Crystal record: PbCdSn2Se3S (Cm)

PbCdSn2Se3S was modelled from PbCdSn2Se4 (C2/m; itself made from PbSnTe2 by substitution) by replacing 25% of the Se by S in an ordered pattern.

Method
We optimised the atoms and lattice with plane-wave PBEsol in VASP, keeping the symmetry. We then ran the hybrid HSE06 (PySCF) on the result. For comparison we relaxed it with the machine-learned potential PET-MAD-S 1.6.

Computing times, on virtual CPUs of a shared Intel Xeon server
Method | k-points | One run
PBEsol (VASP) | 6×6×3 | not given
CAM-B3LYP (VASP) | 3×3×2 | not given
HSE06 (PySCF) | 3×3×2 | 33 min on 1 CPU
PET-MAD-S 1.6 | n/a | under 1 s on 1 CPU
One run is the wall time to compute the 8-atom cell from scratch, at fixed geometry with those k-points, plus any analysis of its bands, orbitals and charges, which differs between methods.

The HSE06 k-mesh misses a band edge, which was reached by a step of 0.53 eV along the PBEsol bands. Spin-orbit coupling is left out of the properties listed below, though the crystal holds Pb. The formation energy's elemental references include the S8 molecule.

Structure
data_PbCdSn2Se3S
_symmetry_space_group_name_H-M 'Cm'
_symmetry_Int_Tables_number 8
_cell_length_a 13.636
_cell_length_b 4.152
_cell_length_c 7.26
_cell_angle_alpha 90
_cell_angle_beta 99.8
_cell_angle_gamma 90
loop_
_atom_site_label
_atom_site_fract_x
_atom_site_fract_y
_atom_site_fract_z
S1 0.6275 0 0.8576
Se1 0.8799 0 0.6078
Se2 0.1162 0 0.3878
Se3 0.3746 0 0.1344
Cd1 0.5024 0 0.5121
Sn1 0.246 0 0.7529
Sn2 0.7492 0 0.2523
Pb1 0.0042 0 0.9951

Stability
At 0 K, PBEsol finds no imaginary vibration at the zone centre.

Properties
Property | PBEsol | HSE06 | PET-MAD-S 1.6
Band gap (eV) | 0.22 | 0.62 | n/a
Formation energy (eV/atom) | −0.466 | n/a | −0.540
Volume per atom (Å³) | 25.31 | n/a | 26.51
Bulk modulus (GPa) | 57 | n/a | 36

CAM-B3LYP typically makes a semiconductor's gap 2.5 eV too wide. The hybrid CAM-B3LYP in the program VASP disagrees on the band gap, giving 2.91 eV.